Relaxed structures: Rb2AgBiCl6

Films of Rb2AgBiCl6 with (100) faces were cut to different thicknesses. Each has the bulk's composition, and bare surfaces. The in-plane lattice was held at the bulk's, and all atoms relaxed.

Rb2AgBiCl6 (I4/m), relaxed in PBEsol:
{"group": "I4/m", "cell": {"a": 7.323, "c": 10.867}, "sites": [["Ag", "2a", 0, 0, 0], ["Bi", "2b", 0, 0, 0.5], ["Cl", "4e", 0, 0, 0.2509], ["Cl", "8h", 0.1841, 0.309, 0], ["Rb", "4d", 0, 0.5, 0.25]]}

Rb2AgBiCl6 (I4/m), relaxed in r2SCAN+D3(BJ)-ATM:
{"group": "I4/m", "cell": {"a": 7.357, "c": 10.962}, "sites": [["Ag", "2a", 0, 0, 0], ["Bi", "2b", 0, 0, 0.5], ["Cl", "4e", 0, 0, 0.2524], ["Cl", "8h", 0.1841, 0.3121, 0], ["Rb", "4d", 0, 0.5, 0.25]]}

The (100) surface of Rb2AgBiCl6 (I4/m), 3.7 Å film, relaxed in HSE06:
10
Lattice="11.0804 0 0 0 7.4687 0 0 0 15.7978" pbc="T T F"
Cl 5.54 1.644 6.72
Cl 0 6.086 6.753
Rb 3.067 0 7.899
Rb 8.013 0 7.899
Bi 0 3.734 7.899
Cl 2.581 3.734 7.899
Ag 5.54 3.734 7.899
Cl 8.499 3.734 7.899
Cl 0 1.383 9.045
Cl 5.54 5.824 9.078

The (100) surface of Rb2AgBiCl6 (I4/m), 3.7 Å film, relaxed in PBEsol:
10
Lattice="10.8673 0 0 0 7.3226 0 0 0 15.7978" pbc="T T F"
Cl 5.434 1.616 6.727
Cl 0 6.017 6.757
Rb 2.983 0 7.899
Rb 7.884 0 7.899
Bi 0 3.661 7.899
Cl 2.594 3.661 7.899
Ag 5.434 3.661 7.899
Cl 8.274 3.661 7.899
Cl 0 1.306 9.041
Cl 5.434 5.707 9.071

The (100) surface of Rb2AgBiCl6 (I4/m), 3.7 Å film, relaxed in r2SCAN:
10
Lattice="10.9975 0 0 0 7.4081 0 0 0 15.7978" pbc="T T F"
Cl 5.499 1.628 6.699
Cl 0 6.063 6.744
Rb 3.026 0 7.899
Rb 7.972 0 7.899
Bi 0 3.704 7.899
Cl 2.598 3.704 7.899
Ag 5.499 3.704 7.899
Cl 8.4 3.704 7.899
Cl 0 1.345 9.054
Cl 5.499 5.78 9.099

The (100) surface of Rb2AgBiCl6 (I4/m), 3.7 Å film, relaxed in r2SCAN+D3(BJ)-ATM:
10
Lattice="10.9622 0 0 0 7.3574 0 0 0 15.7978" pbc="T T F"
Cl 5.481 1.613 6.679
Cl 0 6.03 6.731
Rb 3.015 0 7.899
Rb 7.947 0 7.899
Bi 0 3.679 7.899
Cl 2.596 3.679 7.899
Ag 5.481 3.679 7.899
Cl 8.366 3.679 7.899
Cl 0 1.327 9.067
Cl 5.481 5.744 9.118

The (100) surface of Rb2AgBiCl6 (I4/m), 7.3 Å film, relaxed in HSE06:
20
Lattice="11.0804 0 0 0 7.4687 0 0 0 19.4595" pbc="T T F"
Cl 0 5.872 6.24
Cl 5.54 0.831 6.355
Bi 0 3.705 7.654
Rb 2.829 7.094 7.756
Rb 8.251 7.094 7.756
Cl 2.676 3.68 7.932
Cl 8.404 3.68 7.932
Ag 5.54 2.303 8.221
Cl 0 1.095 8.829
Cl 5.54 6.226 9.66
Cl 0 4.978 9.799
Cl 5.54 2.64 10.63
Ag 0 1.431 11.239
Cl 2.864 0.054 11.528
Cl 8.216 0.054 11.528
Rb 2.711 4.11 11.704
Rb 8.37 4.11 11.704
Bi 5.54 0.029 11.806
Cl 0 2.904 13.104
Cl 5.54 5.331 13.219

The (100) surface of Rb2AgBiCl6 (I4/m), 7.3 Å film, relaxed in PBEsol:
20
Lattice="10.8673 0 0 0 7.3226 0 0 0 19.4595" pbc="T T F"
Cl 0 5.752 6.269
Cl 5.434 0.93 6.44
Bi 0 3.65 7.784
Rb 2.8 6.944 7.814
Rb 8.068 6.944 7.814
Cl 2.67 3.559 8.106
Cl 8.198 3.559 8.106
Ag 5.434 2.208 8.383
Cl 0 0.988 8.761
Cl 5.434 5.971 9.568
Cl 0 5.013 9.891
Cl 5.434 2.673 10.699
Ag 0 1.453 11.077
Cl 2.764 0.102 11.354
Cl 8.103 0.102 11.354
Rb 2.634 4.04 11.646
Rb 8.233 4.04 11.646
Bi 5.434 0.012 11.676
Cl 0 2.731 13.019
Cl 5.434 5.232 13.19

The (100) surface of Rb2AgBiCl6 (I4/m), 7.3 Å film, relaxed in r2SCAN:
20
Lattice="10.9975 0 0 0 7.4081 0 0 0 19.4595" pbc="T T F"
Cl 0 5.834 6.267
Cl 5.499 0.862 6.357
Bi 0 3.677 7.716
Rb 2.818 7.053 7.812
Rb 8.18 7.053 7.812
Cl 2.686 3.596 8.046
Cl 8.311 3.596 8.046
Ag 5.499 2.265 8.264
Cl 0 1.048 8.813
Cl 5.499 6.109 9.613
Cl 0 5.003 9.847
Cl 5.499 2.656 10.647
Ag 0 1.439 11.196
Cl 2.812 0.108 11.413
Cl 8.185 0.108 11.413
Rb 2.681 4.059 11.647
Rb 8.317 4.059 11.647
Bi 5.499 0.027 11.744
Cl 0 2.842 13.102
Cl 5.499 5.279 13.192

The (100) surface of Rb2AgBiCl6 (I4/m), 7.3 Å film, relaxed in r2SCAN+D3(BJ)-ATM:
20
Lattice="10.9622 0 0 0 7.3574 0 0 0 19.4595" pbc="T T F"
Cl 0 5.81 6.282
Cl 5.481 0.869 6.357
Bi 0 3.656 7.736
Rb 2.815 7.018 7.82
Rb 8.148 7.018 7.82
Cl 2.687 3.569 8.074
Cl 8.276 3.569 8.074
Ag 5.481 2.286 8.255
Cl 0 1.036 8.814
Cl 5.481 6.052 9.595
Cl 0 4.984 9.865
Cl 5.481 2.643 10.646
Ag 0 1.393 11.204
Cl 2.795 0.11 11.386
Cl 8.168 0.11 11.386
Rb 2.667 4.018 11.639
Rb 8.296 4.018 11.639
Bi 5.481 0.022 11.724
Cl 0 2.81 13.103
Cl 5.481 5.226 13.178

The (100) surface of Rb2AgBiCl6 (I4/m), 11.0 Å film, relaxed in HSE06:
30
Lattice="11.0804 0 0 0 7.4687 0 0 0 23.1211" pbc="T T F"
Cl 5.54 1.794 6.452
Cl 0 6.329 6.705
Rb 2.971 0.407 7.891
Rb 8.11 0.407 7.891
Ag 5.54 3.816 7.853
Bi 0 4.036 7.894
Cl 2.662 4.006 8.072
Cl 8.419 4.006 8.072
Cl 5.54 6.115 9.162
Cl 0 1.587 9.326
Cl 0 5.108 10.165
Cl 5.54 2.331 10.258
Ag 0 0 11.561
Cl 2.825 0 11.561
Bi 5.54 0 11.561
Cl 8.255 0 11.561
Rb 2.804 3.734 11.561
Rb 8.277 3.734 11.561
Cl 5.54 5.137 12.863
Cl 0 2.361 12.956
Cl 0 5.882 13.795
Cl 5.54 1.354 13.959
Cl 2.662 3.463 15.049
Cl 8.419 3.463 15.049
Bi 0 3.433 15.228
Rb 2.971 7.061 15.23
Rb 8.11 7.061 15.23
Ag 5.54 3.653 15.268
Cl 0 1.139 16.416
Cl 5.54 5.675 16.669

The (100) surface of Rb2AgBiCl6 (I4/m), 11.0 Å film, relaxed in PBEsol:
30
Lattice="10.8673 0 0 0 7.3226 0 0 0 23.1211" pbc="T T F"
Cl 5.434 1.808 6.543
Cl 0 6.294 6.771
Bi 0 3.982 7.936
Rb 2.905 0.433 7.985
Rb 7.962 0.433 7.985
Ag 5.434 3.764 7.956
Cl 2.66 3.939 8.139
Cl 8.208 3.939 8.139
Cl 5.434 5.988 9.157
Cl 0 1.58 9.401
Cl 0 5.078 10.218
Cl 5.434 2.325 10.266
Ag 0 0 11.561
Cl 2.72 0 11.561
Bi 5.434 0 11.561
Cl 8.147 0 11.561
Rb 2.716 3.661 11.561
Rb 8.152 3.661 11.561
Cl 0 2.244 12.903
Cl 5.434 4.997 12.855
Cl 0 5.742 13.72
Cl 5.434 1.335 13.964
Cl 2.66 3.384 14.982
Cl 8.208 3.384 14.982
Rb 2.905 6.889 15.136
Rb 7.962 6.889 15.136
Bi 0 3.34 15.185
Ag 5.434 3.559 15.165
Cl 0 1.029 16.35
Cl 5.434 5.515 16.578

The (100) surface of Rb2AgBiCl6 (I4/m), 11.0 Å film, relaxed in r2SCAN:
30
Lattice="10.9975 0 0 0 7.4081 0 0 0 23.1211" pbc="T T F"
Cl 5.499 1.76 6.487
Cl 0 6.349 6.733
Ag 5.499 3.778 7.881
Bi 0 4.024 7.883
Rb 2.936 0.404 7.966
Rb 8.062 0.404 7.966
Cl 2.671 3.992 8.096
Cl 8.326 3.992 8.096
Cl 5.499 6.04 9.174
Cl 0 1.614 9.376
Cl 5.499 2.329 10.244
Cl 0 5.121 10.162
Ag 0 0 11.561
Cl 2.771 0 11.561
Bi 5.499 0 11.561
Cl 8.227 0 11.561
Rb 2.752 3.704 11.561
Rb 8.245 3.704 11.561
Cl 5.499 5.079 12.877
Cl 0 2.287 12.96
Cl 0 5.794 13.745
Cl 5.499 1.368 13.947
Cl 2.671 3.416 15.025
Cl 8.326 3.416 15.025
Bi 0 3.384 15.238
Ag 5.499 3.63 15.24
Rb 2.936 7.004 15.155
Rb 8.062 7.004 15.155
Cl 0 1.059 16.388
Cl 5.499 5.648 16.634

The (100) surface of Rb2AgBiCl6 (I4/m), 11.0 Å film, relaxed in r2SCAN+D3(BJ)-ATM:
30
Lattice="10.9622 0 0 0 7.3574 0 0 0 23.1211" pbc="T T F"
Cl 5.481 1.716 6.502
Cl 0 6.321 6.751
Ag 5.481 3.743 7.883
Bi 0 3.99 7.89
Rb 2.92 0.387 7.993
Rb 8.042 0.387 7.993
Cl 2.667 3.967 8.117
Cl 8.295 3.967 8.117
Cl 5.481 5.993 9.181
Cl 0 1.598 9.387
Cl 0 5.082 10.169
Cl 5.481 2.326 10.25
Ag 0 0 11.561
Cl 2.757 0 11.561
Bi 5.481 0 11.561
Cl 8.205 0 11.561
Rb 2.741 3.679 11.561
Rb 8.221 3.679 11.561
Cl 5.481 5.031 12.871
Cl 0 2.275 12.952
Cl 0 5.759 13.734
Cl 5.481 1.364 13.94
Cl 2.667 3.39 15.004
Cl 8.295 3.39 15.004
Rb 2.92 6.97 15.128
Rb 8.042 6.97 15.128
Bi 0 3.367 15.231
Ag 5.481 3.615 15.238
Cl 0 1.037 16.37
Cl 5.481 5.641 16.619

The (100) surface of Rb2AgBiCl6 (I4/m), 14.6 Å film, relaxed in HSE06:
40
Lattice="11.0804 0 0 0 7.4687 0 0 0 26.7827" pbc="T T F"
Cl 5.54 1.64 6.473
Cl 0 6.307 6.581
Ag 5.54 3.684 7.815
Bi 0 4.037 7.813
Rb 2.966 0.257 7.886
Rb 8.115 0.257 7.886
Cl 2.662 3.978 7.999
Cl 8.418 3.978 7.999
Cl 0 1.566 9.212
Cl 5.54 5.901 9.164
Cl 0 5.17 10.051
Cl 5.54 2.141 10.284
Ag 0 0.218 11.482
Rb 2.818 3.757 11.46
Rb 8.263 3.757 11.46
Cl 2.833 7.383 11.531
Cl 8.248 7.383 11.531
Bi 5.54 7.313 11.58
Cl 0 2.57 12.896
Cl 5.54 4.965 13.04
Cl 0 6.238 13.743
Cl 5.54 1.165 13.887
Bi 0 3.89 15.203
Ag 5.54 3.516 15.301
Cl 2.708 3.82 15.252
Cl 8.373 3.82 15.252
Rb 2.723 7.446 15.322
Rb 8.358 7.446 15.322
Cl 0 1.593 16.499
Cl 5.54 6.034 16.732
Cl 5.54 2.168 17.571
Cl 0 5.302 17.619
Cl 2.878 7.225 18.784
Cl 8.203 7.225 18.784
Rb 2.575 3.478 18.896
Rb 8.506 3.478 18.896
Ag 0 0.05 18.968
Bi 5.54 7.166 18.97
Cl 5.54 4.896 20.202
Cl 0 2.095 20.309

The (100) surface of Rb2AgBiCl6 (I4/m), 14.6 Å film, relaxed in PBEsol:
40
Lattice="10.8673 0 0 0 7.3226 0 0 0 26.7827" pbc="T T F"
Cl 5.434 1.626 6.594
Cl 0 6.25 6.674
Bi 0 3.971 7.901
Rb 2.901 0.259 8.011
Rb 7.967 0.259 8.011
Ag 5.434 3.598 7.971
Cl 2.662 3.888 8.103
Cl 8.205 3.888 8.103
Cl 5.434 5.771 9.23
Cl 0 1.536 9.299
Cl 0 5.137 10.148
Cl 5.434 2.152 10.314
Ag 0 0.185 11.495
Rb 2.75 3.685 11.496
Rb 8.118 3.685 11.496
Bi 5.434 7.181 11.624
Cl 2.728 7.262 11.564
Cl 8.139 7.262 11.564
Cl 0 2.459 12.859
Cl 5.434 4.859 13.08
Cl 0 6.125 13.703
Cl 5.434 1.202 13.924
Cl 2.705 3.722 15.219
Cl 8.162 3.722 15.219
Bi 0 3.803 15.159
Ag 5.434 3.476 15.288
Rb 2.684 7.299 15.286
Rb 8.183 7.299 15.286
Cl 0 1.509 16.468
Cl 5.434 5.847 16.635
Cl 5.434 2.125 17.484
Cl 0 5.213 17.552
Cl 2.772 7.096 18.679
Cl 8.096 7.096 18.679
Ag 0 0.064 18.812
Rb 2.533 3.402 18.772
Rb 8.334 3.402 18.772
Bi 5.434 7.013 18.881
Cl 5.434 4.734 20.109
Cl 0 2.035 20.188

The (100) surface of Rb2AgBiCl6 (I4/m), 14.6 Å film, relaxed in r2SCAN:
40
Lattice="10.9975 0 0 0 7.4081 0 0 0 26.7827" pbc="T T F"
Cl 5.499 1.616 6.511
Cl 0 6.329 6.633
Bi 0 4.026 7.831
Ag 5.499 3.645 7.874
Rb 2.932 0.27 7.968
Rb 8.065 0.27 7.968
Cl 2.673 3.955 8.046
Cl 8.324 3.955 8.046
Cl 5.499 5.852 9.211
Cl 0 1.59 9.256
Cl 0 5.174 10.086
Cl 5.499 2.175 10.27
Ag 0 0.179 11.474
Rb 2.782 3.727 11.491
Rb 8.216 3.727 11.491
Bi 5.499 7.282 11.594
Cl 2.779 7.356 11.554
Cl 8.219 7.356 11.554
Cl 0 2.476 12.884
Cl 5.499 4.958 13.064
Cl 0 6.154 13.719
Cl 5.499 1.228 13.898
Bi 0 3.83 15.189
Cl 2.72 3.756 15.228
Cl 8.278 3.756 15.228
Ag 5.499 3.525 15.309
Rb 2.717 7.386 15.292
Rb 8.28 7.386 15.292
Cl 0 1.529 16.513
Cl 5.499 5.938 16.696
Cl 5.499 2.115 17.526
Cl 0 5.26 17.572
Cl 2.826 7.157 18.737
Cl 8.172 7.157 18.737
Rb 2.566 3.434 18.815
Rb 8.431 3.434 18.815
Ag 0 0.059 18.909
Bi 5.499 7.086 18.952
Cl 5.499 4.784 20.15
Cl 0 2.088 20.272

The (100) surface of Rb2AgBiCl6 (I4/m), 14.6 Å film, relaxed in r2SCAN+D3(BJ)-ATM:
40
Lattice="10.9622 0 0 0 7.3574 0 0 0 26.7827" pbc="T T F"
Cl 5.481 1.585 6.537
Cl 0 6.309 6.671
Ag 5.481 3.618 7.89
Bi 0 3.999 7.853
Rb 2.917 0.27 8.008
Rb 8.045 0.27 8.008
Cl 2.668 3.931 8.087
Cl 8.294 3.931 8.087
Cl 5.481 5.823 9.223
Cl 0 1.577 9.273
Cl 0 5.135 10.115
Cl 5.481 2.187 10.291
Ag 0 0.168 11.481
Rb 2.769 3.7 11.516
Rb 8.194 3.7 11.516
Bi 5.481 7.239 11.599
Cl 2.766 7.313 11.57
Cl 8.196 7.313 11.57
Cl 0 2.454 12.877
Cl 5.481 4.922 13.06
Cl 0 6.114 13.723
Cl 5.481 1.225 13.905
Cl 2.715 3.723 15.213
Cl 8.247 3.723 15.213
Bi 0 3.797 15.184
Ag 5.481 3.511 15.302
Rb 2.712 7.336 15.267
Rb 8.25 7.336 15.267
Cl 0 1.492 16.492
Cl 5.481 5.902 16.668
Cl 5.481 2.102 17.51
Cl 0 5.213 17.559
Cl 2.813 7.105 18.695
Cl 8.149 7.105 18.695
Rb 2.564 3.408 18.775
Rb 8.399 3.408 18.775
Ag 0 0.06 18.892
Bi 5.481 7.037 18.929
Cl 5.481 4.727 20.112
Cl 0 2.094 20.246
